Relaxed structures: YScO3

Films of YScO3 with (100) faces were cut to different thicknesses. Each has the bulk's composition, and bare surfaces. Indices refer to the conventional cell of the ordered crystal (Pnma). The in-plane lattice was held at the bulk's, and all atoms relaxed.

The (100) surface of YScO3 (Pnma), 5.7 Å film, relaxed in PBE (Quantum ESPRESSO):
20
Lattice="7.9846 0 0 0 5.4491 0 0 0 18.1006" pbc="T T F"
O 0.134 0.878 6.751
O 3.858 0.878 6.751
Y 5.988 0.21 7.354
O 1.996 3.411 7.391
Sc 0.108 2.624 7.748
Sc 3.884 2.624 7.748
Y 1.996 0.099 7.803
O 5.988 2.229 7.98
O 4.567 4.421 8.669
O 7.41 4.421 8.669
O 0.575 1.697 9.431
O 3.417 1.697 9.431
O 1.996 4.954 10.121
Y 5.988 2.823 10.298
Sc 4.1 5.348 10.353
Sc 7.877 5.348 10.353
O 5.988 0.687 10.709
Y 1.996 2.935 10.747
O 4.126 3.603 11.35
O 7.85 3.603 11.35

The (100) surface of YScO3 (Pnma), 8.6 Å film, relaxed in PBE (Quantum ESPRESSO):
30
Lattice="7.9846 0 0 0 5.4491 0 0 0 20.9712" pbc="T T F"
O 0.154 0.755 6.803
O 3.839 0.755 6.803
O 1.996 3.341 7.261
Y 5.988 0.108 7.456
Sc 0.133 2.565 7.666
Sc 3.859 2.565 7.666
O 5.988 2.222 7.809
Y 1.996 5.419 7.855
O 4.548 4.328 8.762
O 7.429 4.328 8.762
O 0.545 1.688 9.4
O 3.447 1.688 9.4
Y 5.988 2.894 10.059
O 1.996 4.73 10.219
Sc 0 0 10.486
Sc 3.992 0 10.486
O 5.988 0.719 10.752
Y 1.996 2.555 10.912
O 4.537 3.761 11.571
O 7.44 3.761 11.571
O 0.555 1.121 12.209
O 3.437 1.121 12.209
Y 5.988 0.03 13.116
O 1.996 3.227 13.162
Sc 4.125 2.884 13.305
Sc 7.852 2.884 13.305
Y 1.996 5.341 13.515
O 5.988 2.109 13.71
O 4.146 4.695 14.169
O 7.831 4.695 14.169

The (100) surface of YScO3 (Pnma), 11.5 Å film, relaxed in PBE (Quantum ESPRESSO):
40
Lattice="7.9846 0 0 0 5.4491 0 0 0 23.8419" pbc="T T F"
O 0.145 0.795 6.811
O 3.847 0.795 6.811
O 1.996 3.363 7.237
Y 5.988 0.152 7.472
Sc 0.129 2.605 7.691
Sc 3.863 2.605 7.691
O 5.988 2.263 7.83
Y 1.996 5.444 7.798
O 4.551 4.363 8.764
O 7.426 4.363 8.764
O 0.542 1.757 9.437
O 3.45 1.757 9.437
Y 5.988 2.937 10.098
O 1.996 4.753 10.1
Sc 0.036 0.014 10.456
Sc 3.957 0.014 10.456
O 5.988 0.745 10.702
Y 1.996 2.655 10.925
O 4.543 3.831 11.623
O 7.434 3.831 11.623
O 0.55 1.106 12.219
O 3.442 1.106 12.219
Y 5.988 5.379 12.917
O 1.996 3.469 13.14
Sc 4.028 2.738 13.386
Sc 7.949 2.738 13.386
Y 1.996 0.212 13.744
O 5.988 2.029 13.742
O 4.535 4.482 14.405
O 7.442 4.482 14.405
O 0.559 1.639 15.078
O 3.433 1.639 15.078
Y 5.988 2.72 16.044
O 1.996 4.987 16.012
Sc 4.122 5.329 16.151
Sc 7.855 5.329 16.151
Y 1.996 2.876 16.37
O 5.988 0.638 16.605
O 4.137 3.52 17.031
O 7.84 3.52 17.031
